Relaxed structures: CoAl

Films of CoAl with (10-10) faces were cut to different thicknesses. Each has the bulk's composition, and bare surfaces. Indices refer to the conventional cell of the ordered crystal (R-3m). On the cubic axes of the simpler crystal in which Al and Co aren't told apart, (10-10) is of the type {211}. The in-plane lattice was held at the bulk's, and all atoms relaxed.

The (10-10) surface of CoAl (R-3m), 3.9 Å film, spin-polarized, relaxed in PBEsol (GPAW):
10
Lattice="11.5621 0 0 0 2.6842 0 0 0 16.0969" pbc="T T F"
Al 7.204 0 6.698
Al 3.775 1.342 6.835
Co 9.169 1.342 7.048
Co 1.839 0 7.239
Al 0 1.342 8.048
Co 5.781 1.342 8.048
Co 9.723 0 8.858
Co 2.394 1.342 9.049
Al 7.787 1.342 9.262
Al 4.358 0 9.399

The (10-10) surface of CoAl (R-3m), 4.6 Å film, spin-polarized, relaxed in PBEsol (GPAW):
12
Lattice="11.5621 0 0 0 2.6842 0 0 0 16.8711" pbc="T T F"
Co 8.876 1.342 6.522
Al 11.388 1.342 6.898
Al 7.011 0 7.257
Al 3.688 1.342 7.351
Co 1.722 0 7.471
Co 9.774 0 8.201
Co 5.642 1.342 8.67
Co 2.132 1.342 9.4
Al 0.166 0 9.52
Al 8.405 1.342 9.614
Al 4.028 0 9.973
Co 6.54 0 10.349

The (10-10) surface of CoAl (R-3m), 5.4 Å film, spin-polarized, relaxed in PBEsol (GPAW):
14
Lattice="11.5621 0 0 0 2.6842 0 0 0 17.6453" pbc="T T F"
Al 3.78 1.342 6.488
Al 7.276 0 6.963
Co 9.25 1.342 6.961
Co 1.961 0 7.424
Al 11.555 1.342 7.896
Co 5.718 1.342 8.141
Al 3.854 0 8.823
Co 9.635 0 8.823
Co 1.99 1.342 9.505
Al 7.715 1.342 9.749
Co 5.747 0 10.222
Al 0.432 0 10.682
Co 10.021 1.342 10.685
Al 3.928 1.342 11.158

The (10-10) surface of CoAl (R-3m), 6.2 Å film, spin-polarized, relaxed in PBEsol (GPAW):
16
Lattice="11.5621 0 0 0 2.6842 0 0 0 18.4195" pbc="T T F"
Al 3.717 1.342 6.668
Al 7.022 0 6.817
Co 8.99 1.342 7.184
Co 1.889 0 7.431
Al 11.453 1.342 7.574
Co 5.571 1.342 8.203
Co 9.89 0 8.974
Al 3.737 0 9.131
Al 7.825 1.342 9.288
Co 1.672 1.342 9.446
Co 5.991 0 10.216
Al 0.109 0 10.846
Co 9.673 1.342 10.988
Co 2.572 0 11.236
Al 4.54 1.342 11.602
Al 7.845 0 11.752
